Computed properties of VMnAl2 (F-43m)

The starting structure is a calculated one from the Open Quantum Materials Database.

Structure relaxed by r2SCAN in our DFT code. Also run on that structure: the hybrid HSE06 (VASP) and r2SCAN+SOC (VASP). Relaxed separately: PBEsol (our DFT code).

Computing times, on virtual CPUs of a shared AMD EPYC server
Method | k-points | One run
r2SCAN (our DFT code) | 9×9×9 | 17 s on 1 CPU
r2SCAN (VASP) | 9×9×9 | not given
PBEsol (our DFT code) | 9×9×9 | 15 s on 1 CPU
r2SCAN+rVV10 (our DFT code) | 9×9×9 | 11 s on 1 CPU
r2SCAN+SOC (VASP) | 9×9×9 | not given
HISS (our DFT code) | 4×4×4 | 25 s on 1 CPU
HSE06 (VASP) | 4×4×4 | not given
PBEsol+DMFT (w2dynamics) | 10×10×10 | not given
One run is the wall time to compute the 4-atom cell from scratch, at fixed geometry with those k-points, plus any analysis of its bands, orbitals and charges, which differs between methods. Semilocal runs correct the energies, forces and stresses of HISS (our DFT code) and HSE06 (VASP) for a coarse k-mesh, and a single run's time leaves them out. DMFT's k-points and times are for primitive cells, which can have fewer atoms, and one run covers its bands and all the iterations of its loop.

The properties listed below are for a state with no moment on Mn. The formation energy's elemental references include antiferromagnetic fcc Mn. The HSE06 k-mesh is coarse, which can put its gap about 0.1 eV off.

{"space_group": "F-43m (No. 216)", "abc_angstrom": [5.877, 5.877, 5.877], "angles": [90, 90, 90], "sites": [["Al", "4b", 0, 0, 0.5], ["Al", "4d", 0.25, 0.25, 0.75], ["V", "4a", 0, 0, 0], ["Mn", "4c", 0.25, 0.25, 0.25]]}

Property | Method and value
Band gap (eV) | r2SCAN gives 0.37, HSE06 gives 0.50, PBEsol gives 0.28, r2SCAN+SOC gives 0.33
Formation energy (eV/atom) | r2SCAN gives −0.207, PBEsol gives −0.256
Volume per atom (Å³) | r2SCAN gives 12.69, PBEsol gives 12.60
Bulk modulus (GPa) | PBEsol gives 178
Harmonic-mean electron mass (m_e) | HSE06 gives 0.546, r2SCAN+SOC gives 0.508
Harmonic-mean hole mass (m_e) | r2SCAN gives 0.51, HSE06 gives 0.45, r2SCAN+SOC gives 0.49
Shear modulus (GPa) | PBEsol gives 63
Debye temperature from elasticity (K) | PBEsol gives 497
Highest TO phonon at Γ (cm⁻¹) | PBEsol gives 424

In r2SCAN the gap is indirect; the conduction edge is mainly V d. Dynamical mean-field theory (PBEsol+DMFT in w2dynamics; U = 6 eV and J = 0.76 eV on Mn d; U = 4.9 eV and J = 0.64 eV on V d) describes the paramagnet at 600 K. Such results depend on U and J, and a gap is typically 0.6 eV off. The paramagnet is an insulator, whose states are 81% V and Mn d just below the gap and 87% just above. It has a gap of about 0.3 eV and no large unscreened d moment.

At 0 K, PBEsol finds no imaginary vibration at the zone centre, though the machine-learned potential SevenNet-0 finds it unstable against strain.